Relaxed structures: CaLa4Au5

Films of CaLa4Au5 were cut with (110) or (101) faces. Each has the bulk's composition, and bare surfaces. Indices refer to the conventional cell of the ordered crystal (P4/mmm). On the cubic axes of the simpler crystal in which Ca and La aren't told apart, (110) is of the type {110} and (101) is of the type {510}. The in-plane lattice was held at the bulk's, and all atoms relaxed.

CaLa4Au5 (P4/mmm), relaxed in PBEsol:
{"group": "P4/mmm", "cell": {"a": 3.688, "c": 18.559}, "sites": [["Au", "1d", 0.5, 0.5, 0.5], ["Au", "2h", 0.5, 0.5, 0.0982], ["Au", "2h", 0.5, 0.5, 0.2976], ["Ca", "1a", 0, 0, 0], ["La", "2g", 0, 0, 0.1954], ["La", "2g", 0, 0, 0.3987]]}

The (110) surface of CaLa4Au5 (P4/mmm), 10.4 Å film, relaxed in r2SCAN:
40
Lattice="18.7655 0 0 0 5.2951 0 0 0 20.7845" pbc="T T F"
La 3.701 2.648 6.332
La 7.503 2.648 6.268
La 11.263 2.648 6.268
La 15.064 2.648 6.332
Ca 0 2.648 6.622
Au 5.615 0 6.681
Au 9.383 0 6.7
Au 13.151 0 6.681
Au 1.849 0 6.788
Au 16.917 0 6.788
Au 5.632 2.648 8.716
Au 9.383 2.648 8.721
Au 13.133 2.648 8.716
Au 1.999 2.648 8.921
Au 16.766 2.648 8.921
Ca 0 0 9.204
La 3.759 0 9.154
La 7.514 0 9.176
La 11.251 0 9.176
La 15.006 0 9.154
Ca 0 2.648 11.581
La 3.759 2.648 11.63
La 7.514 2.648 11.609
La 11.251 2.648 11.609
La 15.006 2.648 11.63
Au 1.999 0 11.864
Au 16.766 0 11.864
Au 5.632 0 12.069
Au 9.383 0 12.063
Au 13.133 0 12.069
Au 1.849 2.648 13.996
Au 16.917 2.648 13.996
Au 5.615 2.648 14.103
Au 9.383 2.648 14.085
Au 13.151 2.648 14.103
Ca 0 0 14.163
La 3.701 0 14.452
La 7.503 0 14.516
La 11.263 0 14.516
La 15.064 0 14.452

The (110) surface of CaLa4Au5 (P4/mmm), 10.4 Å film, relaxed in PBEsol:
40
Lattice="18.5584 0 0 0 5.215 0 0 0 20.7845" pbc="T T F"
La 7.428 2.608 6.314
La 11.131 2.608 6.314
La 3.668 2.608 6.37
La 14.89 2.608 6.37
Ca 0 2.608 6.6
Au 1.866 0 6.846
Au 5.557 0 6.765
Au 9.279 0 6.777
Au 13.002 0 6.765
Au 16.693 0 6.846
Au 5.576 2.608 8.723
Au 9.279 2.608 8.73
Au 12.983 2.608 8.723
Au 1.962 2.608 8.897
Au 16.596 2.608 8.897
Ca 0 0 9.208
La 3.721 0 9.209
La 7.43 0 9.234
La 11.129 0 9.234
La 14.837 0 9.209
Ca 0 2.608 11.576
La 3.721 2.608 11.576
La 7.43 2.608 11.55
La 11.129 2.608 11.55
La 14.837 2.608 11.576
Au 1.962 0 11.888
Au 16.596 0 11.888
Au 5.576 0 12.062
Au 9.279 0 12.055
Au 12.983 0 12.062
Au 1.866 2.608 13.939
Au 16.693 2.608 13.939
Au 5.557 2.608 14.02
Au 9.279 2.608 14.007
Au 13.002 2.608 14.02
Ca 0 0 14.184
La 3.668 0 14.414
La 14.89 0 14.414
La 7.428 0 14.471
La 11.131 0 14.471

The (101) surface of CaLa4Au5 (P4/mmm), 10.8 Å film, relaxed in r2SCAN:
30
Lattice="19.1352 0 0 0 3.7442 0 0 0 23.0976" pbc="T T F"
La 10.523 0 6.645
Au 1.022 1.872 6.626
Au 4.948 1.872 7.219
La 14.449 0 7.466
Ca 18.221 0 8.031
La 2.734 0 8.35
Au 12.212 1.872 8.407
Au 9.057 1.872 8.465
La 6.686 0 8.998
Au 16.122 1.872 9.328
Au 0.754 1.872 10.081
Au 4.301 1.872 10.428
La 10.485 0 10.496
La 14.065 0 10.94
Ca 17.715 0 11.549
Au 8.148 1.872 11.549
La 2.23 0 12.157
La 5.811 0 12.602
Au 11.995 1.872 12.67
Au 15.542 1.872 13.017
Au 0.174 1.872 13.77
La 9.61 0 14.1
Au 7.239 1.872 14.633
La 13.562 0 14.748
Au 4.084 1.872 14.691
Ca 17.21 0 15.067
La 1.846 0 15.631
Au 11.348 1.872 15.879
La 5.773 0 16.453
Au 15.274 1.872 16.471

The (101) surface of CaLa4Au5 (P4/mmm), 10.8 Å film, relaxed in PBEsol:
30
Lattice="18.9212 0 0 0 3.6876 0 0 0 23.0976" pbc="T T F"
La 10.399 0 6.711
Au 0.983 1.844 6.668
Au 4.901 1.844 7.31
La 14.274 0 7.563
Ca 18.004 0 8.069
La 2.677 0 8.351
Au 8.967 1.844 8.535
Au 12.051 1.844 8.49
La 6.612 0 9.057
Au 15.945 1.844 9.417
Au 0.756 1.844 10.088
Au 4.226 1.844 10.379
La 10.393 0 10.547
La 13.87 0 10.943
Ca 17.517 0 11.549
Au 8.057 1.844 11.549
La 2.244 0 12.155
La 5.721 0 12.551
Au 11.887 1.844 12.719
Au 15.358 1.844 13.01
Au 0.168 1.844 13.681
La 9.502 0 14.041
Au 4.063 1.844 14.607
Au 7.147 1.844 14.562
La 13.436 0 14.747
Ca 17.03 0 15.028
La 1.84 0 15.534
Au 11.212 1.844 15.788
La 5.715 0 16.387
Au 15.131 1.844 16.43
